Relaxed structures: BiOBr

In BiOBr, a fraction x of the Bi atoms was replaced by Sb. Every composition used one cell of 12 atoms with 4 of these sites, and the atoms and the lattice relaxed.

BiOBr (P4/nmm), relaxed in r2SCAN+D4 (VASP):
{"group": "P4/nmm", "origin": 2, "cell": {"a": 3.924, "c": 8.231}, "sites": [["Bi", "2c", 0.25, 0.25, 0.8482], ["Br", "2c", 0.25, 0.25, 0.3407], ["O", "2a", 0.25, 0.75, 0]]}

BiOBr (P4/nmm), relaxed in LDA (SIESTA):
{"group": "P4/nmm", "origin": 2, "cell": {"a": 3.938, "c": 7.662}, "sites": [["Bi", "2c", 0.25, 0.25, 0.8359], ["Br", "2c", 0.25, 0.25, 0.356], ["O", "2a", 0.25, 0.75, 0]]}

Bi3SbO4Br4 (I4mm), relaxed in LDA (SIESTA):
{"group": "I4mm", "cell": {"a": 5.524, "c": 15.383}, "sites": [["Bi", "2a", 0, 0, 0.1641], ["Bi", "4b", 0, 0.5, 0.3323], ["Br", "2a", 0, 0, 0.4258], ["Br", "2a", 0, 0, 0.9293], ["Br", "4b", 0, 0.5, 0.0726], ["O", "8c", 0.2456, 0.2456, 0.749], ["Sb", "2a", 0, 0, 0.6752]]}

BiSbO2Br2 (Imma), relaxed in r2SCAN+D4 (VASP):
{"group": "Imma", "cell": {"a": 5.435, "b": 5.461, "c": 16.623}, "sites": [["Bi", "4e", 0, 0.25, 0.1678], ["Br", "4e", 0, 0.25, 0.4172], ["Br", "4e", 0, 0.25, 0.9214], ["O", "8g", 0.25, 0.011, 0.75], ["Sb", "4e", 0, 0.25, 0.6834]]}

BiSbO2Br2 (Imma), relaxed in LDA (SIESTA):
{"group": "Imma", "cell": {"a": 5.472, "b": 5.487, "c": 15.457}, "sites": [["Bi", "4e", 0, 0.25, 0.6637], ["Br", "4e", 0, 0.25, 0.4286], ["Br", "4e", 0, 0.25, 0.9249], ["O", "8g", 0.25, 0.0083, 0.25], ["Sb", "4e", 0, 0.25, 0.1754]]}

BiSb3O4Br4 (I4mm), relaxed in LDA (SIESTA):
{"group": "I4mm", "cell": {"a": 5.439, "c": 15.482}, "sites": [["Bi", "2a", 0, 0, 0.8364], ["Br", "2a", 0, 0, 0.0728], ["Br", "2a", 0, 0, 0.577], ["Br", "4b", 0, 0.5, 0.4265], ["O", "8c", 0.2461, 0.2461, 0.2487], ["Sb", "2a", 0, 0, 0.3243], ["Sb", "4b", 0, 0.5, 0.1709]]}

SbOBr (P4/nmm), relaxed in PBE+D3(BJ) (VASP):
{"group": "P4/nmm", "origin": 2, "cell": {"a": 3.809, "c": 8.199}, "sites": [["Br", "2c", 0.25, 0.25, 0.338], ["O", "2a", 0.25, 0.75, 0], ["Sb", "2c", 0.25, 0.25, 0.8508]]}

SbOBr (P4/nmm), relaxed in LDA (SIESTA):
{"group": "P4/nmm", "origin": 2, "cell": {"a": 3.818, "c": 7.758}, "sites": [["Br", "2c", 0.25, 0.25, 0.3491], ["O", "2a", 0.25, 0.75, 0], ["Sb", "2c", 0.25, 0.25, 0.842]]}
